Relaxed structures: LiH3NI

One point defect at a time was put into LiH3NI: H vacancy (site 2 of 3); I interstitial; Ar interstitial. The perfect cell has 48 atoms. Its lattice was held, and the atoms relaxed.

LiH3NI (P21), relaxed in r2SCAN+rVV10:
{"group": "P2_1", "cell": {"a": 4.521, "b": 5.896, "c": 7.443, "beta": 107.55}, "sites": [["H", "2a", 0.1179, 0.6134, 0.2047], ["H", "2a", 0.1534, 0.2674, 0.9352], ["H", "2a", 0.1976, 0.7811, 0.0524], ["I", "2a", 0.3469, 0.7808, 0.6936], ["Li", "2a", 0.1737, 0.0053, 0.348], ["N", "2a", 0.0728, 0.77, 0.1453]]}

A neutral H vacancy (site 2 of 3) in LiH3NI (P21), 48-atom cell, spin-polarized, relaxed in r2SCAN+D3(BJ):
47
Lattice="-2.4122 5.9081 -7.0445 2.4122 5.9081 7.0445 6.6154 0 -7.2228" pbc="T T T"
Li 4.243 5.965 -11.79
I 4.296 4.601 -9.35
H 2.038 6.589 -8.587
N 2.078 7.512 -8.163
H 5.84 1.633 -7.562
H 2.921 7.52 -7.594
H 5.793 7.583 -7.59
H 1.307 7.548 -7.501
H 5.953 4.39 -6.951
H 1.283 4.597 -6.677
H 2.902 4.578 -6.693
H 5.771 10.45 -6.734
N 6.618 10.469 -6.172
N 2.098 4.549 -6.071
N 6.573 4.504 -6.145
H 2.092 3.616 -5.668
H 2.244 9.569 -5.661
H 6.689 9.551 -5.74
I 4.443 1.758 -5.026
I 4.385 7.548 -4.987
I -0.103 7.559 -4.915
Li 6.62 5.907 -4.749
Li 2.141 5.911 -4.609
Li -0.075 2.961 -2.477
Li 4.43 3.012 -2.535
Li -0.053 8.891 -2.464
Li 4.444 8.888 -2.545
I 6.714 4.606 -2.298
I 2.208 10.535 -2.218
I 2.154 4.597 -2.139
H 4.408 6.577 -1.527
H -0.106 6.582 -1.422
N 4.469 7.501 -1.109
N -0.042 1.568 -1.041
N -0.044 7.512 -1.018
H 0.83 1.524 -0.521
H 5.316 7.5 -0.546
H 0.79 7.501 -0.436
H 3.701 7.557 -0.444
H 5.274 4.639 0.245
H 0.768 10.522 0.383
H 3.67 4.559 0.457
N 4.553 4.58 0.961
H 0.581 3.692 1.067
I 2.276 7.521 2.131
Li 4.611 5.982 2.381
H 2.258 6.563 5.57

A neutral H vacancy (site 2 of 3) in LiH3NI (P21), 48-atom cell, spin-polarized, relaxed in rVV10:
47
Lattice="-2.403 5.9707 -7.0408 2.403 5.9707 7.0408 6.5936 0 -7.2202" pbc="T T T"
Li 4.246 6.036 -11.795
I 4.275 4.67 -9.345
H 2.035 6.662 -8.595
N 2.075 7.592 -8.161
H 5.819 1.644 -7.569
H 2.924 7.596 -7.583
H 5.76 7.65 -7.582
H 1.297 7.622 -7.49
H 5.881 4.379 -6.945
H 1.246 4.64 -6.662
H 2.879 4.635 -6.711
H 5.75 10.567 -6.74
N 6.603 10.589 -6.169
N 6.492 4.482 -6.119
N 2.081 4.598 -6.066
H 2.092 3.656 -5.66
H 6.674 9.663 -5.732
H 2.256 9.69 -5.635
I 4.464 1.852 -5.045
I 4.373 7.638 -5
I -0.088 7.658 -4.926
Li 6.568 5.908 -4.774
Li 2.14 5.969 -4.611
Li -0.083 2.996 -2.478
Li 4.422 3.057 -2.51
Li -0.048 8.976 -2.453
Li 4.428 8.978 -2.544
I 6.701 4.673 -2.27
I 2.206 10.666 -2.211
I 2.144 4.661 -2.117
H 4.392 6.65 -1.533
H -0.105 6.643 -1.426
N -0.035 1.586 -1.059
N 4.455 7.583 -1.112
N -0.045 7.583 -1.018
H 0.845 1.549 -0.533
H 5.313 7.583 -0.548
H 0.792 7.569 -0.423
H 3.685 7.638 -0.434
H 5.287 4.691 0.246
H 0.781 10.64 0.375
H 3.669 4.62 0.459
N 4.56 4.643 0.97
H 0.535 3.669 1.088
I 2.255 7.595 2.112
Li 4.601 6.064 2.374
H 2.262 6.634 5.544

A neutral H vacancy (site 2 of 3) in LiH3NI (P21), 48-atom cell, spin-polarized, relaxed in r2SCAN+rVV10:
47
Lattice="-2.416 5.8956 -7.0503 2.416 5.8956 7.0503 6.6249 0 -7.2284" pbc="T T T"
Li 4.25 5.955 -11.802
I 4.302 4.596 -9.356
H 2.042 6.571 -8.592
N 2.082 7.495 -8.167
H 5.851 1.627 -7.565
H 2.926 7.504 -7.597
H 5.802 7.566 -7.592
H 1.311 7.531 -7.503
H 5.953 4.376 -6.959
H 1.285 4.59 -6.686
H 2.905 4.565 -6.699
H 5.779 10.429 -6.742
N 6.577 4.49 -6.155
N 6.627 10.447 -6.179
N 2.099 4.538 -6.078
H 2.091 3.605 -5.674
H 2.249 9.546 -5.666
H 6.697 9.528 -5.747
I 4.453 1.766 -5.032
I 4.392 7.536 -4.991
I -0.102 7.548 -4.919
Li 6.629 5.892 -4.757
Li 2.145 5.898 -4.613
Li -0.076 2.957 -2.476
Li 4.436 3.009 -2.534
Li -0.052 8.874 -2.464
Li 4.45 8.871 -2.545
I 6.724 4.602 -2.299
I 2.211 10.519 -2.22
I 2.156 4.593 -2.136
H 4.416 6.559 -1.527
H -0.107 6.565 -1.422
N 4.477 7.484 -1.107
N -0.041 1.562 -1.041
N -0.044 7.496 -1.016
H 0.832 1.516 -0.521
H 5.325 7.483 -0.544
H 0.791 7.484 -0.434
H 3.708 7.538 -0.441
H 5.282 4.629 0.244
H 0.768 10.5 0.38
H 3.677 4.549 0.457
N 4.561 4.57 0.961
H 0.576 3.678 1.06
I 2.279 7.508 2.133
Li 4.62 5.973 2.381
H 2.262 6.545 5.574

A neutral Ar interstitial in LiH3NI (P21), 48-atom cell, relaxed in r2SCAN+D3(BJ):
49
Lattice="-2.4122 5.9081 -7.0445 2.4122 5.9081 7.0445 6.6154 0 -7.2228" pbc="T T T"
Li 4.249 5.78 -11.653
I 4.325 3.881 -9.502
Ar 4.239 7.201 -8.904
H 1.188 6.915 -8.474
N 1.457 7.826 -8.104
H 5.943 1.579 -7.617
H 6.375 7.616 -7.455
H 2.155 7.64 -7.389
H 5.8 4.516 -6.862
H 2.898 4.551 -6.914
H 1.293 4.412 -6.844
H 5.847 10.42 -6.735
N 2.12 4.498 -6.26
N 6.643 4.571 -6.295
N 6.689 10.433 -6.166
H 6.74 3.657 -5.858
H 2.223 3.604 -5.786
H 6.782 9.5 -5.771
H 2.281 9.537 -5.739
I 4.332 7.5 -5.178
I 4.478 1.678 -5.002
Li 2.074 5.918 -4.855
Li 6.656 5.968 -4.857
I -0.165 7.565 -4.773
Li 4.293 8.627 -2.652
Li 4.403 3.121 -2.59
Li 0.166 2.762 -2.441
I 2.117 4.709 -2.376
Li -0.03 9.061 -2.431
I 6.719 4.824 -2.346
I 2.316 10.55 -2.33
H 4.28 6.416 -1.48
H 0.656 6.884 -1.376
N 4.346 7.361 -1.116
N 0.454 7.789 -0.954
N 0.178 1.45 -0.938
H 5.264 7.433 -0.685
H 3.057 2.254 -0.554
H 1.299 8.043 -0.454
H 3.678 7.415 -0.351
H 0.923 1.378 -0.251
H 5.267 4.601 0.137
H 0.792 4.643 0.262
H 3.671 4.534 0.416
H 0.845 10.546 0.406
N 4.574 4.545 0.879
I 2.411 7.459 2.145
Li 4.701 5.943 2.288
H 2.507 6.441 5.677

A neutral Ar interstitial in LiH3NI (P21), 48-atom cell, relaxed in rVV10:
49
Lattice="-2.403 5.9707 -7.0408 2.403 5.9707 7.0408 6.5936 0 -7.2202" pbc="T T T"
Li 4.228 5.84 -11.652
I 4.307 3.959 -9.472
Ar 4.224 7.29 -8.907
H 1.148 6.984 -8.484
H 5.893 1.601 -7.608
H 6.366 7.684 -7.453
H 2.138 7.708 -7.395
H 2.912 4.605 -6.91
H 5.771 4.569 -6.873
H 1.294 4.455 -6.848
H 5.813 10.527 -6.738
N 2.124 4.546 -6.252
N 6.62 4.618 -6.295
N 6.661 10.542 -6.159
H 6.713 3.69 -5.863
H 2.232 3.641 -5.778
H 6.757 9.599 -5.764
H 2.294 9.632 -5.727
I 4.321 7.59 -5.182
I 4.457 1.707 -5.018
Li 2.062 5.978 -4.86
Li 6.637 6.02 -4.861
I -0.169 7.657 -4.782
Li 4.378 3.147 -2.591
Li 4.271 8.719 -2.644
Li 0.168 2.797 -2.425
I 2.104 4.775 -2.361
Li -0.025 9.148 -2.425
I 6.698 4.867 -2.34
I 2.311 10.674 -2.313
H 4.277 6.484 -1.486
H 0.689 6.954 -1.384
N 3.835 1.932 -1.072
N 4.339 7.439 -1.117
N 0.473 7.866 -0.96
N 0.158 1.466 -0.936
H 5.268 7.516 -0.686
H 3.021 2.275 -0.552
H 1.321 8.13 -0.448
H 3.67 7.485 -0.338
H 0.907 1.388 -0.238
H 5.266 4.647 0.133
H 0.799 4.692 0.252
H 3.656 4.567 0.417
H 0.847 10.659 0.404
N 4.569 4.586 0.885
I 2.404 7.554 2.149
Li 4.685 5.999 2.283
H 2.471 6.511 5.672

A neutral Ar interstitial in LiH3NI (P21), 48-atom cell, relaxed in r2SCAN+rVV10:
49
Lattice="-2.416 5.8956 -7.0503 2.416 5.8956 7.0503 6.6249 0 -7.2284" pbc="T T T"
Li 4.257 5.769 -11.66
I 4.334 3.868 -9.507
Ar 4.242 7.19 -8.917
H 1.208 6.899 -8.477
N 1.47 7.813 -8.107
H 5.961 1.568 -7.617
H 6.375 7.609 -7.458
H 2.166 7.634 -7.387
H 2.897 4.53 -6.925
H 5.808 4.496 -6.867
H 1.289 4.401 -6.848
H 5.854 10.398 -6.737
N 2.12 4.484 -6.267
N 6.653 4.557 -6.301
N 6.698 10.41 -6.17
H 6.753 3.645 -5.86
H 2.219 3.588 -5.792
H 6.791 9.476 -5.774
H 2.271 9.515 -5.744
I 4.337 7.491 -5.188
I 4.487 1.679 -5.005
Li 2.079 5.906 -4.862
Li 6.665 5.959 -4.865
I -0.164 7.554 -4.777
Li 4.303 8.607 -2.655
Li 4.416 3.121 -2.591
Li 0.168 2.753 -2.443
I 2.121 4.701 -2.381
Li -0.033 9.049 -2.434
I 6.731 4.825 -2.349
I 2.322 10.528 -2.335
H 4.281 6.398 -1.476
H 0.636 6.866 -1.377
N 4.35 7.345 -1.113
N 0.443 7.775 -0.955
N 0.187 1.444 -0.935
H 5.267 7.414 -0.677
H 3.068 2.25 -0.556
H 1.294 8.022 -0.458
H 3.676 7.405 -0.352
H 0.936 1.376 -0.251
H 5.272 4.588 0.137
H 0.792 4.629 0.259
H 3.672 4.534 0.415
H 0.845 10.522 0.406
N 4.576 4.537 0.879
I 2.415 7.448 2.142
Li 4.709 5.936 2.29
H 2.524 6.42 5.686
